Relaxed structures: TaTiSi4

Films of TaTiSi4 with (110) faces were cut to different thicknesses. Each has the bulk's composition, and bare surfaces. Indices refer to the conventional cell of the ordered crystal (F222). The in-plane lattice was held at the bulk's, and all atoms relaxed.

The (110) surface of TaTiSi4 (F222), 4.1 Å film, relaxed in PBEsol (GPAW):
12
Lattice="4.766 0 0 0 8.5907 0 0 0 16.4027" pbc="T T F"
Si 4.179 0.616 7.04
Si 4.183 5.827 7.04
Si 1.796 1.64 7.106
Si 1.799 4.803 7.106
Ti 1.798 7.517 7.295
Ta 4.18 3.222 7.435
Ta 4.179 7.517 8.968
Ti 1.795 3.222 9.107
Si 1.793 0.507 9.297
Si 1.797 5.936 9.297
Si 4.175 1.532 9.362
Si 4.18 4.911 9.363

The (110) surface of TaTiSi4 (F222), 6.2 Å film, relaxed in PBEsol (GPAW):
18
Lattice="4.766 0 0 0 8.5907 0 0 0 18.47" pbc="T T F"
Si 2.451 4.496 6.505
Si 0.165 6.227 6.457
Ti 1.057 8.491 7.342
Ta 3.494 2.262 7.356
Si 0.08 4.313 7.871
Si 2.422 6.432 7.889
Si 3.439 8.568 8.418
Si 1.129 2.16 8.477
Ti 2.395 4.245 9.235
Ta 0.012 6.501 9.235
Si 3.662 2.16 9.993
Si 1.351 8.568 10.052
Si 4.711 4.313 10.599
Si 2.368 6.432 10.581
Ta 1.297 2.262 11.114
Ti 3.733 8.491 11.128
Si 2.34 4.496 11.965
Si 4.625 6.227 12.013

The (110) surface of TaTiSi4 (F222), 8.3 Å film, relaxed in PBEsol (GPAW):
24
Lattice="4.766 0 0 0 8.5907 0 0 0 20.5372" pbc="T T F"
Si 4.61 6.561 6.645
Si 2.212 4.185 6.668
Ti 1.21 0.03 7.155
Ta 3.607 2.146 7.191
Si 4.757 4.352 7.801
Si 2.331 6.383 7.801
Si 1.216 2.187 8.401
Si 3.558 8.525 8.38
Ti 2.36 4.319 9.328
Ta 4.735 6.421 9.332
Si 3.657 2.152 9.812
Si 1.31 8.578 9.795
Si 4.677 4.282 10.742
Si 2.331 6.448 10.726
Ti 3.628 0.024 11.209
Ta 1.253 2.126 11.205
Si 0.005 6.482 12.137
Si 2.43 4.23 12.157
Si 1.231 0.056 12.736
Si 3.657 2.088 12.736
Ta 2.381 6.441 13.346
Ti 0.012 4.325 13.383
Si 1.378 2.266 13.892
Si 3.776 8.48 13.87
